Computed properties of BeCu3O4 (P3m1)

This crystal was modelled from BeZn3O4 (P3m1; itself made from ZnO by substitution) by replacing Zn by Mg, then replacing Mg by Cu.

How was it computed?
PBEsol: plane-wave DFT (VASP), gave the structure
PBE+U: plane-wave DFT (GPAW; U = 5.0 eV on Cu 3d), at the PBEsol geometry
SevenNet-l3i5: machine-learned potential, relaxed for itself

Computing times, on virtual CPUs of a shared server
Method | k-points | One run
PBEsol (VASP) | 12×12×4 | not given
PBE+U (GPAW) | 12×12×4 | 21 min on 4 CPUs
SevenNet-l3i5 | n/a | under 1 s on 1 CPU
One run is the wall time to compute the 8-atom cell from scratch, at fixed geometry with those k-points, plus any analysis of its bands, orbitals and charges, which differs between methods.

PBEsol often misses the gap of magnetic compounds like this one. The spins were started parallel, and another order may lie lower.

What does the calculation predict?
Property | Method and value
Formation energy (eV/atom) | PBEsol gives −0.987
Spin moment per atom (μB) | PBEsol gives 0.02, PBE+U gives 0.00
Volume per atom (Å³) | PBEsol gives 9.74, SevenNet-l3i5 gives 10.27
Bulk modulus (GPa) | SevenNet-l3i5 gives 152

It has no band gap in PBEsol, and the states at the Fermi level are mainly Cu d and O p.

What is known of its stability?
At 0 K, SevenNet-l3i5 finds it unstable, with imaginary vibration in a supercell of 32 atoms (down to 43i cm⁻¹).

Where are the atoms?
data_BeCu3O4
_symmetry_space_group_name_H-M 'P3m1'
_symmetry_Int_Tables_number 156
_cell_length_a 2.908
_cell_length_b 2.908
_cell_length_c 10.642
_cell_angle_alpha 90
_cell_angle_beta 90
_cell_angle_gamma 120
loop_
_atom_site_label
_atom_site_fract_x
_atom_site_fract_y
_atom_site_fract_z
Be1 0.3333 0.6667 0.5045
O1 0.6667 0.3333 0.4609
O2 0.3333 0.6667 0.1854
O3 0.6667 0.3333 0.92
O4 0.3333 0.6667 0.6583
Cu1 0.6667 0.3333 0.2763
Cu2 0.3333 0.6667 0.0109
Cu3 0.6667 0.3333 0.7444